Relaxed structures: Cd3SeTe2

One point defect at a time was put into Cd3SeTe2: Se vacancy (site 2 of 2); Cd vacancy (site 4 of 6). The perfect cell has 36 atoms. Its lattice was held, and the atoms relaxed.

Cd3SeTe2 (Cm), relaxed in r2SCAN+rVV10:
{"group": "Cm", "cell": {"a": 14.956, "b": 4.521, "c": 12.698, "beta": 115.08}, "sites": [["Cd", "2a", 0.0049, 0, 0.9966], ["Cd", "2a", 0.1686, 0.5, 0.818], ["Cd", "2a", 0.1731, 0.5, 0.347], ["Cd", "2a", 0.3224, 0, 0.6568], ["Cd", "2a", 0.3367, 0, 0.1679], ["Cd", "2a", 0.4948, 0.5, 0.514], ["Se", "2a", 0.1656, 0, 0.7037], ["Se", "2a", 0.3313, 0.5, 0.5485], ["Te", "2a", 0.0006, 0.5, 0.3856], ["Te", "2a", 0.1689, 0, 0.2139], ["Te", "2a", 0.3335, 0.5, 0.0353], ["Te", "2a", 0.4996, 0, 0.8628]]}

A neutral Se vacancy (site 2 of 2) in Cd3SeTe2 (Cm), 36-atom cell, relaxed in r2SCAN:
35
Lattice="-7.5205 -6.8192 -0.016 7.5205 -6.8192 0.016 -5.4448 0 11.5635" pbc="T T T"
Te -2.806 -9.082 0.205
Te 4.838 -6.814 0.388
Te -2.583 -4.506 0.447
Cd -3.319 -11.338 1.928
Cd -3.366 -6.888 1.879
Cd -3.374 -2.226 1.985
Te 1.409 -4.593 2.431
Te 1.359 -9.151 2.484
Te -6.146 -6.841 2.468
Cd -6.812 -9.159 3.975
Cd 0.804 -6.854 4.049
Cd -6.83 -4.583 4.071
Te -2.056 -6.877 4.414
Te -2.105 -2.393 4.508
Te -2.115 -11.505 4.571
Cd -2.913 -9.13 5.907
Cd -2.997 -4.7 5.988
Cd -10.08 -7.015 6.24
Se -5.566 -9.13 6.33
Se 2.169 -6.903 6.359
Se -5.671 -4.741 6.461
Cd 1.277 -4.643 7.505
Cd 1.349 -9.154 7.634
Cd -6.829 -7.064 7.682
Se -1.311 -8.921 8.096
Se -1.331 -4.468 8.092
Cd -9.169 -8.596 8.864
Cd -1.997 -6.658 9.454
Cd -2.083 -10.681 9.846
Te -4.826 -6.852 9.872
Te -4.45 -2.224 9.873
Te -4.76 -11.356 9.981
Cd -5.209 -4.507 11.396
Cd -12.83 -6.893 11.481
Cd -5.456 -9.048 11.56

A neutral Se vacancy (site 2 of 2) in Cd3SeTe2 (Cm), 36-atom cell, relaxed in PBEsol:
35
Lattice="-7.449 -6.7524 -0.0119 7.449 -6.7524 0.0119 -5.399 0 11.4528" pbc="T T T"
Te -2.791 -8.992 0.192
Te 4.791 -6.745 0.374
Te -2.556 -4.454 0.454
Cd -3.29 -11.233 1.911
Cd -3.335 -6.814 1.858
Cd -3.349 -2.194 1.968
Te 1.395 -4.549 2.404
Te 1.339 -9.056 2.456
Te -6.087 -6.772 2.452
Cd 0.692 -2.32 3.949
Cd 0.81 -6.784 4.021
Cd -6.778 -4.531 4.032
Te -2.027 -6.813 4.366
Te -2.102 -11.413 4.531
Te -2.091 -2.362 4.467
Cd -2.887 -9.049 5.836
Cd -2.974 -4.655 5.912
Cd -9.908 -6.958 6.249
Se -5.519 -9.042 6.274
Se 2.188 -6.837 6.299
Se -5.624 -4.694 6.403
Cd 1.268 -4.61 7.428
Cd 1.333 -9.054 7.556
Cd -6.789 -6.989 7.586
Se -1.306 -8.826 8.009
Se -1.323 -4.424 8.005
Cd -9.099 -8.539 8.798
Cd -2.002 -6.594 9.361
Cd -2.073 -10.573 9.752
Te -4.81 -6.782 9.759
Te -4.409 -2.201 9.784
Te -4.733 -11.239 9.892
Cd -5.172 -4.467 11.288
Cd -5.414 -8.951 11.447
Cd -12.712 -6.82 11.381

A neutral Se vacancy (site 2 of 2) in Cd3SeTe2 (Cm), 36-atom cell, relaxed in r2SCAN+rVV10:
35
Lattice="-7.4779 -6.7813 -0.0184 7.4779 -6.7813 0.0184 -5.41 0 11.4881" pbc="T T T"
Te -2.79 -9.038 0.199
Te 4.807 -6.777 0.374
Te -2.559 -4.482 0.442
Cd -3.294 -11.288 1.928
Cd -3.343 -6.845 1.867
Cd -3.353 -2.21 1.972
Te 1.402 -4.569 2.418
Te 1.346 -9.098 2.456
Te -6.112 -6.805 2.457
Cd 0.824 -6.818 4.039
Cd -6.809 -4.547 4.037
Cd 0.68 -2.332 3.97
Te -2.029 -6.837 4.386
Te -2.114 -2.352 4.496
Te -2.115 -11.459 4.562
Cd -2.915 -9.076 5.861
Cd -2.989 -4.668 5.937
Se -5.553 -9.061 6.297
Cd -9.909 -6.971 6.318
Se 2.216 -6.861 6.317
Se -5.65 -4.713 6.417
Cd 1.276 -4.628 7.438
Cd 1.344 -9.084 7.562
Cd -6.845 -6.993 7.606
Se -1.299 -8.863 8.027
Se -1.32 -4.435 8.032
Cd -9.135 -8.578 8.853
Cd -1.995 -6.619 9.382
Cd -2.051 -10.637 9.762
Te -4.816 -6.821 9.77
Te -4.431 -2.22 9.807
Te -4.722 -11.304 9.899
Cd -5.166 -4.503 11.319
Cd -12.749 -6.855 11.408
Cd -5.411 -9.002 11.463

A neutral Cd vacancy (site 4 of 6) in Cd3SeTe2 (Cm), 36-atom cell, relaxed in r2SCAN:
35
Lattice="-7.5205 -6.8192 -0.016 7.5205 -6.8192 0.016 -5.4448 0 11.5635" pbc="T T T"
Te -2.713 -9.117 0.413
Te 4.8 -6.819 0.419
Te -2.713 -4.521 0.413
Cd -3.358 -6.819 1.931
Cd -3.35 -11.383 2.03
Cd -3.35 -2.255 2.03
Te 1.355 -9.082 2.497
Te -6.137 -6.819 2.458
Te 1.355 -4.556 2.497
Cd -6.876 -9.085 4.028
Cd -6.876 -4.553 4.028
Cd 0.7 -6.819 4.131
Te -2.114 -11.584 4.544
Te -2.122 -6.819 4.473
Te -2.114 -2.054 4.544
Cd -2.865 -9.207 5.917
Cd -2.865 -4.431 5.917
Se -5.511 -9.11 6.333
Se 2.137 -6.819 6.297
Se -5.511 -4.528 6.333
Cd 1.282 -8.992 7.522
Cd 1.282 -4.646 7.522
Cd -6.258 -6.819 7.61
Se -8.845 -6.819 8.007
Se -1.338 -9.113 8.135
Se -1.338 -4.526 8.135
Cd -9.412 -9.004 9.381
Cd -1.918 -6.819 9.424
Cd -9.412 -4.635 9.381
Te -4.699 -11.372 9.957
Te -4.7 -6.819 10.012
Te -4.699 -2.266 9.957
Cd -5.362 -9.121 11.527
Cd -12.884 -6.819 11.504
Cd -5.362 -4.517 11.527

A neutral Cd vacancy (site 4 of 6) in Cd3SeTe2 (Cm), 36-atom cell, relaxed in PBEsol:
35
Lattice="-7.449 -6.7524 -0.0119 7.449 -6.7524 0.0119 -5.399 0 11.4528" pbc="T T T"
Te -2.688 -9.033 0.414
Te 4.748 -6.752 0.415
Te -2.688 -4.471 0.414
Cd -3.323 -6.752 1.914
Cd -3.315 -11.274 2.028
Cd -3.315 -2.231 2.028
Te -6.078 -6.752 2.437
Te 1.34 -8.996 2.476
Te 1.34 -4.509 2.476
Cd -6.83 -8.992 3.992
Cd -6.83 -4.512 3.992
Cd 0.696 -6.752 4.093
Te -2.097 -6.752 4.43
Te -2.109 -11.532 4.529
Te -2.109 -1.973 4.529
Cd -2.832 -9.13 5.842
Cd -2.832 -4.375 5.842
Se 2.161 -6.752 6.225
Se -5.457 -9.023 6.27
Se -5.457 -4.482 6.27
Cd 1.272 -8.899 7.443
Cd 1.272 -4.606 7.443
Cd -6.211 -6.752 7.535
Se -8.789 -6.752 7.889
Se -1.325 -9.025 8.051
Se -1.325 -4.48 8.051
Cd -9.323 -8.91 9.295
Cd -1.913 -6.752 9.331
Cd -9.323 -4.595 9.295
Te -4.658 -11.262 9.861
Te -4.668 -6.752 9.916
Te -4.658 -2.243 9.861
Cd -5.319 -9.033 11.42
Cd -12.774 -6.752 11.401
Cd -5.319 -4.471 11.42

A neutral Cd vacancy (site 4 of 6) in Cd3SeTe2 (Cm), 36-atom cell, relaxed in r2SCAN+rVV10:
35
Lattice="-7.4779 -6.7813 -0.0184 7.4779 -6.7813 0.0184 -5.41 0 11.4881" pbc="T T T"
Te -2.7 -9.072 0.408
Te 4.767 -6.781 0.419
Te -2.7 -4.491 0.408
Cd -3.329 -6.781 1.92
Cd -3.328 -11.321 2.032
Cd -3.328 -2.241 2.032
Te -6.099 -6.781 2.444
Te 1.342 -9.035 2.487
Te 1.342 -4.528 2.487
Cd -6.858 -9.03 4.005
Cd -6.858 -4.532 4.005
Cd 0.709 -6.781 4.118
Te -2.122 -11.569 4.546
Te -2.102 -6.781 4.452
Te -2.122 -1.994 4.546
Cd -2.847 -9.165 5.874
Cd -2.847 -4.398 5.874
Se -5.479 -9.06 6.29
Se 2.187 -6.781 6.251
Se -5.479 -4.503 6.29
Cd 1.289 -8.933 7.465
Cd 1.289 -4.629 7.465
Cd -6.234 -6.781 7.551
Se -8.819 -6.781 7.908
Se -1.317 -9.061 8.077
Se -1.317 -4.501 8.077
Cd -9.347 -8.949 9.308
Cd -9.347 -4.614 9.308
Cd -1.904 -6.781 9.357
Te -4.664 -11.309 9.888
Te -4.675 -6.781 9.938
Te -4.664 -2.254 9.888
Cd -12.807 -6.781 11.429
Cd -5.326 -9.071 11.452
Cd -5.326 -4.492 11.452
